Crystal record: MnSeO4 (Pnma)

The starting structure is Materials Project mp-22579.

Method
VASP relaxed the atoms and the lattice in PBE+U, with PBE PAW potentials (O, Mn_pv, Se), a 520 eV cutoff, Gaussian smearing of 0.05 eV, U = 3.9 eV on Mn d and 3×3×5 k-points along the computed cell's own vectors. r2SCAN was run once at that geometry, with no U, from the same starting spins. The spins are collinear and spin–orbit coupling is left out, so no moment has an orbital part. An atom's moment is the part within a sphere round it, so the atoms' moments needn't add up to the cell's. In a test, such moments on V to Ni lay typically 0.2 to 0.4 μB from measured ordered moments. In a test, a search of spin orders like the one below ended with antiparallel spins for three in four known antiferromagnets, and with parallel ones for seven in eight ferromagnets.

Computing times, on virtual CPUs of a shared Intel Xeon server
Method | k-points | Work | Runs | Total CPU time
PBE+U (VASP) | 3×3×5 | 1 cell of 24 atoms, relaxed | 6 | 93 min
r2SCAN (VASP) | 3×3×5 | 1 cell of 24 atoms, fixed geometry | 1 | 35 min
A total includes any relaxation, mostly from another method's geometry, and further runs for band edges, spin states, other properties or references, whose cells and meshes can differ.

The PBE+U formation energy is against the pure elements, each relaxed by the same method but with no U on Mn. It includes the fitted corrections of Wang et al. (2021) that the Materials Project uses: −0.687 eV for each O and −1.668 eV for each Mn. In a test on known compounds, such values lay typically 0.05 eV per atom from measured enthalpies, and over 0.18 in one case of ten. It doesn't show whether the crystal is stable against other compounds.

Results
Property | Method and value
Net spin moment of the 24-atom cell | PBE+U gives 0.00 μB, r2SCAN gives 0.00 μB
Formation energy | PBE+U gives −1.525 eV/atom
Volume | PBE+U gives 14.25 Å³ per atom

In PBE+U the state given has antiparallel spins that cancel, and a gap at the computed k-points. Its spins started with sizes of 5 μB on Mn. The crystal was first relaxed from a start with parallel spins, and two other patterns of signs were then tried at that geometry. The lower lay 8 meV per atom of Mn below the first state, so it was relaxed in its turn and is the one given. The first had parallel spins, with a net moment of 20.00 μB for this cell. So small a difference leaves the true order open. The relaxation kept the symmetry of the atoms and their starting spins. Any distortions of under 0.02 Å were then averaged out.

Structure
The crystal is orthorhombic (Pnma). Its 24-atom cell in POSCAR format:
MnSeO4
1.0
9.3811 0 0
0 7.1384 0
0 0 5.1073
O Mn Se
16 4 4
Direct
0.3743 0.4457 0.1673
0.1257 0.5543 0.6673
0.6257 0.9457 0.8327
0.8743 0.0543 0.3327
0.6257 0.5543 0.8327
0.8743 0.4457 0.3327
0.3743 0.0543 0.1673
0.1257 0.9457 0.6673
0.1206 0.75 0.2092
0.3794 0.25 0.7092
0.8794 0.25 0.7908
0.6206 0.75 0.2908
0.3609 0.75 0.542
0.1391 0.25 0.042
0.6391 0.25 0.458
0.8609 0.75 0.958
0 0 0
0.5 0 0.5
0 0.5 0
0.5 0.5 0.5
0.1797 0.75 0.5214
0.3203 0.25 0.0214
0.8203 0.25 0.4786
0.6797 0.75 0.9786

Spin moments in μB, in the same order of atoms:
PBE+U: 0.01 −0.01 −0.01 0.01 0.01 −0.01 −0.01 0.01 0.00 0.00 0.00 0.00 0.00 0.00 0.00 0.00 4.63 −4.63 −4.63 4.63 0.00 0.00 0.00 0.00
r2SCAN: 0.02 −0.02 −0.02 0.02 0.02 −0.02 −0.02 0.02 0.00 0.00 0.00 0.00 0.00 0.00 0.00 0.00 4.56 −4.56 −4.56 4.56 0.00 0.00 0.00 0.00

Experiment
The measured lattice constant c is 4.96 Å (Fuess et al., 1968; one of 2 reports), while PBE+U gives 5.107 Å. The measured lattice constant b is 7.027 Å (Fuess et al., 1968; one of 2 reports), while PBE+U gives 7.138 Å. The measured lattice constant a is 9.219 Å (Fuess et al., 1968; one of 2 reports), while PBE+U gives 9.381 Å.